Relaxed structures: RbBeCl3

One point defect at a time was put into RbBeCl3: Cl vacancy (4-fold site); Cl interstitial; H interstitial. The perfect cell has 30 atoms. Its lattice was held, and the atoms relaxed.

A neutral Cl vacancy (4-fold site) in RbBeCl3 (C2/m), 30-atom cell, spin-polarized, relaxed in HSE06:
29
Lattice="0 8.8793 0 -6.0549 -4.4396 5.3992 10.9823 0 5.5696" pbc="T T T"
Cl 1.095 1.938 1.14
Cl 1.1 6.922 1.173
Rb 1.703 0.076 4.029
Rb -3.852 4.379 3.969
Rb 7.369 4.455 4.089
Cl -1.55 -2.024 4.264
Cl -1.349 1.885 4.343
Cl 4.178 2.496 4.317
Cl 4.206 6.411 4.285
Cl 0.826 4.47 4.415
Cl 6.459 0.017 4.483
Be 5.302 -1.367 5.509
Be 5.297 1.388 5.518
Be -0.228 3.038 5.514
Be -0.365 5.809 5.459
Be 10.948 5.818 5.553
Cl 4.125 0.011 6.532
Cl -1.428 4.398 6.537
Cl 0.731 -1.891 6.628
Cl 9.816 4.435 6.606
Cl 6.421 2.476 6.731
Cl 6.418 6.426 6.728
Rb -2.565 -0.022 6.884
Rb 3.148 4.463 6.939
Rb 8.88 0.003 7.008
Cl 3.731 -2.447 9.741
Cl 3.746 2.465 9.758
Cl 6.044 0.006 9.904
Be 4.891 -1.381 10.932

A neutral Cl vacancy (4-fold site) in RbBeCl3 (C2/m), 30-atom cell, spin-polarized, relaxed in PBEsol:
29
Lattice="0 8.7623 0 -5.8403 -4.3812 5.2401 10.6697 0 5.4922" pbc="T T T"
Cl -1.162 4.376 1.042
Cl 1.108 1.901 1.157
Cl 1.094 6.857 1.183
Rb 1.664 0.059 3.943
Rb -3.735 4.336 3.853
Rb 7.161 4.4 4.018
Cl -1.487 -1.968 4.132
Cl -1.338 1.855 4.18
Cl 4.047 2.481 4.206
Cl 4.065 6.308 4.183
Cl 0.86 4.394 4.284
Cl 6.322 0.012 4.38
Be -0.324 5.732 5.33
Be 5.16 -1.357 5.408
Be 5.16 1.378 5.412
Be -0.216 2.983 5.365
Be 10.64 5.751 5.48
Cl 3.987 0.013 6.437
Cl -1.402 4.332 6.402
Cl 0.773 -1.868 6.509
Cl 6.278 2.47 6.623
Cl 6.27 6.313 6.626
Rb -2.433 -0.009 6.707
Rb 3.104 4.396 6.791
Rb 8.642 0.004 6.89
Cl 3.661 -2.446 9.513
Cl 3.66 2.456 9.522
Cl 5.955 0.01 9.669
Be 4.807 -1.369 10.706

A neutral Cl vacancy (4-fold site) in RbBeCl3 (C2/m), 30-atom cell, spin-polarized, relaxed in r2SCAN:
29
Lattice="0 8.8539 0 -5.8131 -4.427 5.2154 10.7451 0 5.6059" pbc="T T T"
Cl 1.098 1.927 1.162
Cl 1.096 6.915 1.194
Rb -3.701 4.379 3.805
Rb 1.723 0.048 3.926
Cl -1.442 -1.991 4.142
Rb 7.227 4.449 4.057
Cl -1.298 1.88 4.207
Cl 4.135 6.383 4.239
Cl 4.11 2.497 4.264
Cl 0.905 4.443 4.305
Cl 6.393 0.014 4.451
Be -0.285 5.794 5.349
Be -0.169 3.005 5.406
Be 5.223 -1.372 5.476
Be 5.221 1.395 5.478
Be 10.718 5.813 5.595
Cl -1.377 4.392 6.424
Cl 0.814 -1.896 6.535
Cl 4.04 0.015 6.502
Cl 9.574 4.422 6.644
Cl 6.334 2.49 6.696
Cl 6.327 6.389 6.703
Rb -2.406 -0.017 6.754
Rb 3.149 4.441 6.878
Rb 8.714 0.01 7.036
Cl 3.763 -2.461 9.589
Cl 3.772 2.479 9.606
Cl 6.064 0.01 9.758
Be 4.906 -1.385 10.791

A neutral Cl interstitial in RbBeCl3 (C2/m), 30-atom cell, spin-polarized, relaxed in HSE06:
31
Lattice="0 8.8793 0 -6.0549 -4.4396 5.3992 10.9823 0 5.5696" pbc="T T T"
Cl 1.414 2.157 1.242
Cl -0.809 5.427 1.673
Rb -3.447 4.699 3.692
Rb 1.775 0.112 3.955
Rb 7.131 4.595 3.985
Cl -1.332 2.136 4.186
Cl 4.128 2.561 4.193
Cl 4.281 6.534 4.187
Cl -1.206 -1.648 4.457
Cl 6.494 0.221 4.47
Cl 0.956 4.609 4.479
Be -5.876 -1.635 5.255
Be 5.353 -1.224 5.427
Be -0.236 3.203 5.44
Be 5.21 1.504 5.471
Be -0.154 -2.906 5.592
Cl -4.702 2.931 6.082
Cl 9.315 3.321 6.176
Cl 4.104 0.057 6.448
Cl -1.378 4.576 6.492
Cl 0.851 2.055 6.621
Cl 6.514 6.575 6.603
Cl 1.032 -1.936 6.821
Rb -2.562 0.304 6.827
Cl 6.145 2.634 6.782
Rb 8.921 0.01 6.923
Rb 3.295 4.437 6.915
Cl 4.538 -3.008 9.537
Cl 3.565 2.386 9.708
Cl 5.905 0.064 9.963
Be 4.965 1.666 10.872

A neutral Cl interstitial in RbBeCl3 (C2/m), 30-atom cell, spin-polarized, relaxed in PBEsol:
31
Lattice="0 8.7623 0 -5.8403 -4.3812 5.2401 10.6697 0 5.4922" pbc="T T T"
Cl 1.338 7.345 0.698
Cl 1.435 2.119 1.229
Cl -0.755 5.429 1.658
Rb -3.297 4.643 3.561
Rb 1.727 0.093 3.869
Rb 6.928 4.509 3.943
Cl -1.306 2.067 4.049
Cl 3.998 2.537 4.082
Cl 4.125 6.415 4.109
Cl -1.173 -1.603 4.338
Cl 0.972 4.529 4.346
Cl 6.348 0.199 4.36
Be -5.637 -1.587 5.099
Be 5.205 -1.225 5.336
Be -0.219 3.134 5.309
Be 5.068 1.477 5.364
Be -0.132 -2.875 5.465
Cl 9.043 3.274 6.078
Cl 3.962 0.051 6.36
Cl -1.356 4.499 6.368
Cl 0.856 1.981 6.493
Cl 6.362 6.457 6.51
Cl 1.059 -1.906 6.684
Rb -2.458 0.322 6.666
Cl 6 2.6 6.682
Rb 8.692 0.022 6.796
Rb 3.214 4.362 6.755
Cl 4.416 -2.965 9.314
Cl 3.489 2.382 9.445
Cl 5.85 0.093 9.717
Be 4.878 1.674 10.625

A neutral Cl interstitial in RbBeCl3 (C2/m), 30-atom cell, spin-polarized, relaxed in r2SCAN:
31
Lattice="0 8.8539 0 -5.8131 -4.427 5.2154 10.7451 0 5.6059" pbc="T T T"
Cl 1.404 2.139 1.231
Cl -0.718 5.47 1.658
Rb -3.279 4.703 3.529
Rb 1.781 0.083 3.867
Rb 7.011 4.543 3.988
Cl -1.262 2.104 4.061
Cl 4.057 2.548 4.148
Cl 4.192 6.492 4.168
Cl -1.151 -1.627 4.362
Cl 6.421 0.203 4.433
Cl 1.019 4.583 4.372
Be -5.627 -1.606 5.06
Be -0.176 3.168 5.33
Be 5.276 -1.244 5.404
Be 5.126 1.488 5.44
Be -0.102 -2.899 5.489
Cl -4.452 2.983 5.908
Cl 9.102 3.345 6.196
Cl 4.023 0.039 6.431
Cl -1.318 4.547 6.394
Cl 0.897 2.012 6.518
Cl 6.438 6.524 6.572
Cl 1.088 -1.924 6.706
Rb -2.423 0.313 6.72
Cl 6.049 2.609 6.77
Rb 3.257 4.415 6.838
Rb 8.758 0.048 6.951
Cl 4.489 -2.977 9.39
Cl 3.604 2.399 9.533
Cl 5.969 0.082 9.794
Be 5.009 1.694 10.697

A neutral H interstitial in RbBeCl3 (C2/m), 30-atom cell, spin-polarized, relaxed in HSE06:
31
Lattice="0 8.8793 0 -6.0549 -4.4396 5.3992 10.9823 0 5.5696" pbc="T T T"
Cl 1.168 1.87 1.014
Cl 1.176 7.004 1.018
Cl -0.984 4.44 1.184
Rb -3.402 4.426 3.797
Rb 1.796 -0.002 4.008
Rb 7.258 4.445 4.105
Cl -1.299 -1.916 4.292
Cl -1.288 1.903 4.298
Cl 4.249 2.479 4.294
Cl 4.25 6.398 4.296
Cl 0.929 4.438 4.43
Cl 6.512 -0.001 4.508
Be 5.339 -1.371 5.527
Be 5.339 1.37 5.526
Be -0.194 3.05 5.495
Be -0.2 5.824 5.491
Cl 4.161 0 6.527
Cl -1.374 4.435 6.498
Cl 0.929 -1.991 6.698
Cl 0.94 1.994 6.702
Cl 6.43 2.463 6.769
Cl 6.43 6.417 6.771
Rb -2.566 -0.008 6.868
Rb 8.95 -0.002 6.955
Rb 3.344 4.441 7.014
H 4.882 4.483 9.595
Cl 3.59 -2.289 9.805
Cl 3.599 2.296 9.806
Cl 6.057 -0.001 9.87
Be 4.924 -1.371 10.936
Be 4.928 1.372 10.937
